Computed properties of NaYZr2O6 (Fm-3m)

NaYZr2O6 was modelled from NaLaZr2O6 (Cm; itself made from BaTiO3 by substitution) by replacing La by Y, then relaxing it anew from a structure of space group Fm-3m.

Method
The geometry is from PBE (our DFT code, 420 eV cutoff) under symmetry constraints. Single-point runs followed with the hybrid HSE06@PBE (GPAW). Values from the machine-learned potential MACE-MPA-0 follow a separate relaxation.

Computing times, on virtual CPUs of a shared Intel Xeon (Granite Rapids) server
Method | k-points | One run
PBE (our DFT code) | 5×5×5 | 13 s on 1 CPU
mBJ (VASP) | 5×5×5 | not given
HSE06@PBE (GPAW) | 3×3×3 | not given
MACE-MPA-0 | n/a | under 1 s on 1 CPU
One run is the wall time to compute the 10-atom cell from scratch, at fixed geometry with those k-points, plus any analysis of its bands, orbitals and charges, which differs between methods.

A machine-learned potential finds that this structure, once disturbed, distorts and gains at least 302 meV per atom.

Properties
Method | Band gap (eV) | Formation energy (eV/atom) | Volume per atom (Å³) | Bulk modulus (GPa)
PBE | 2.48 | −2.893 | 13.96 | 161
HSE06@PBE | 4.34 | n/a | n/a | n/a
MACE-MPA-0 | n/a | −3.001 | 14.19 | 167

In PBE the gap is direct; the valence edge is mainly O p; the conduction edge is mainly Y d and Zr d.

Stability
At 0 K, PBE finds it unstable, with imaginary vibration at the zone centre (down to 300i cm⁻¹). In PBE another structure, of space group Amm2, lies 190 meV/atom lower.

Structure
The crystal is cubic (Fm-3m). Its primitive cell in extended XYZ format, in Å:
10
Lattice="0 4.1172 4.1172 4.1172 0 4.1172 4.1172 4.1172 0" pbc="T T T"
O 2.059 2.059 4.117
O 2.059 2.059 0
O 4.117 2.059 2.059
O 0 2.059 2.059
O 2.059 4.117 2.059
O 2.059 0 2.059
Na 0 0 0
Zr 2.059 2.059 2.059
Zr 6.176 6.176 6.176
Y 4.117 4.117 4.117